Relaxed structures: MnCoZrSi2

In MnCoZrSi2, every Zr atom was replaced by Ti, Nb or Hf. Each began in the structure of MnCoZrSi2, and the atoms and the lattice relaxed within its symmetry.

MnCoZrSi2 (I-4m2), spin-polarized, relaxed in SOGGA (VASP):
{"group": "I-4m2", "cell": {"a": 3.712, "c": 9.808}, "sites": [["Co", "2c", 0, 0.5, 0.25], ["Mn", "2d", 0, 0.5, 0.75], ["Si", "4e", 0, 0, 0.3814], ["Zr", "2a", 0, 0, 0]]}

MnCoZrSi2 (I-4m2), spin-polarized, relaxed in LDA (our DFT code) (doubtful):
{"group": "I-4m2", "cell": {"a": 3.788, "c": 9.228}, "sites": [["Co", "2c", 0, 0.5, 0.25], ["Mn", "2d", 0, 0.5, 0.75], ["Si", "4e", 0, 0, 0.3725], ["Zr", "2a", 0, 0, 0]]}

MnCoZrSi2 (I-4m2), spin-polarized, relaxed in r2SCAN (our DFT code) (doubtful):
{"group": "I-4m2", "cell": {"a": 3.74, "c": 10.269}, "sites": [["Co", "2c", 0, 0.5, 0.25], ["Mn", "2d", 0, 0.5, 0.75], ["Si", "4e", 0, 0, 0.3871], ["Zr", "2a", 0, 0, 0]]}

MnCoTiSi2 (I-4m2), spin-polarized, relaxed in SOGGA (VASP):
{"group": "I-4m2", "cell": {"a": 3.577, "c": 10.028}, "sites": [["Co", "2c", 0, 0.5, 0.25], ["Mn", "2d", 0, 0.5, 0.75], ["Si", "4e", 0, 0, 0.3874], ["Ti", "2a", 0, 0, 0]]}

MnCoTiSi2 (I-4m2), spin-polarized, relaxed in LDA (our DFT code):
{"group": "I-4m2", "cell": {"a": 3.577, "c": 9.815}, "sites": [["Co", "2c", 0, 0.5, 0.25], ["Mn", "2d", 0, 0.5, 0.75], ["Si", "4e", 0, 0, 0.3854], ["Ti", "2a", 0, 0, 0]]}

MnCoTiSi2 (I-4m2), spin-polarized, relaxed in r2SCAN (our DFT code) (doubtful):
{"group": "I-4m2", "cell": {"a": 3.606, "c": 10.351}, "sites": [["Co", "2c", 0, 0.5, 0.25], ["Mn", "2d", 0, 0.5, 0.75], ["Si", "4e", 0, 0, 0.3907], ["Ti", "2a", 0, 0, 0]]}

MnCoNbSi2 (I-4m2), spin-polarized, not the ground state, relaxed in SOGGA (VASP):
{"group": "I-4m2", "cell": {"a": 3.557, "c": 10.129}, "sites": [["Co", "2c", 0, 0.5, 0.25], ["Mn", "2d", 0, 0.5, 0.75], ["Nb", "2a", 0, 0, 0], ["Si", "4e", 0, 0, 0.3872]]}

MnCoNbSi2 (I-4m2), spin-polarized, not the ground state, relaxed in LDA (our DFT code) (doubtful):
{"group": "I-4m2", "cell": {"a": 3.578, "c": 9.829}, "sites": [["Co", "2c", 0, 0.5, 0.25], ["Mn", "2d", 0, 0.5, 0.75], ["Nb", "2a", 0, 0, 0], ["Si", "4e", 0, 0, 0.3842]]}

MnCoNbSi2 (I-4m2), spin-polarized, not the ground state, relaxed in r2SCAN (our DFT code) (doubtful):
{"group": "I-4m2", "cell": {"a": 3.597, "c": 10.461}, "sites": [["Co", "2c", 0, 0.5, 0.25], ["Mn", "2d", 0, 0.5, 0.75], ["Nb", "2a", 0, 0, 0], ["Si", "4e", 0, 0, 0.3905]]}

MnCoHfSi2 (I-4m2), relaxed in SOGGA (VASP):
{"group": "I-4m2", "cell": {"a": 3.791, "c": 9.241}, "sites": [["Co", "2c", 0, 0.5, 0.25], ["Hf", "2a", 0, 0, 0], ["Mn", "2d", 0, 0.5, 0.75], ["Si", "4e", 0, 0, 0.374]]}

MnCoHfSi2 (I-4m2), relaxed in LDA (our DFT code):
{"group": "I-4m2", "cell": {"a": 3.774, "c": 9.165}, "sites": [["Co", "2c", 0, 0.5, 0.25], ["Hf", "2a", 0, 0, 0], ["Mn", "2d", 0, 0.5, 0.75], ["Si", "4e", 0, 0, 0.3732]]}

MnCoHfSi2 (I-4m2), relaxed in r2SCAN (our DFT code):
{"group": "I-4m2", "cell": {"a": 3.836, "c": 9.18}, "sites": [["Co", "2c", 0, 0.5, 0.25], ["Hf", "2a", 0, 0, 0], ["Mn", "2d", 0, 0.5, 0.75], ["Si", "4e", 0, 0, 0.3718]]}

MnCoNbSi2 (I-4m2), held on the lattice of MnCoZrSi2, spin-polarized, relaxed in PBEsol (VASP):
{"group": "I-4m2", "cell": {"a": 3.732, "c": 9.764}, "sites": [["Co", "2c", 0, 0.5, 0.25], ["Mn", "2d", 0, 0.5, 0.75], ["Nb", "2a", 0, 0, 0], ["Si", "4e", 0, 0, 0.3816]]}

MnCoNbSi2 (I-4m2), held on the lattice of MnCoZrSi2, spin-polarized, relaxed in SOGGA (VASP):
{"group": "I-4m2", "cell": {"a": 3.712, "c": 9.808}, "sites": [["Co", "2c", 0, 0.5, 0.25], ["Mn", "2d", 0, 0.5, 0.75], ["Nb", "2a", 0, 0, 0], ["Si", "4e", 0, 0, 0.3824]]}

MnCoNbSi2 (I-4m2), held on the lattice of MnCoZrSi2, spin-polarized, relaxed in LDA (our DFT code) (doubtful):
{"group": "I-4m2", "cell": {"a": 3.788, "c": 9.227}, "sites": [["Co", "2c", 0, 0.5, 0.25], ["Mn", "2d", 0, 0.5, 0.75], ["Nb", "2a", 0, 0, 0], ["Si", "4e", 0, 0, 0.374]]}

MnCoNbSi2 (I-4m2), held on the lattice of MnCoZrSi2, spin-polarized, relaxed in r2SCAN (our DFT code) (doubtful):
{"group": "I-4m2", "cell": {"a": 3.74, "c": 10.269}, "sites": [["Co", "2c", 0, 0.5, 0.25], ["Mn", "2d", 0, 0.5, 0.75], ["Nb", "2a", 0, 0, 0], ["Si", "4e", 0, 0, 0.3879]]}
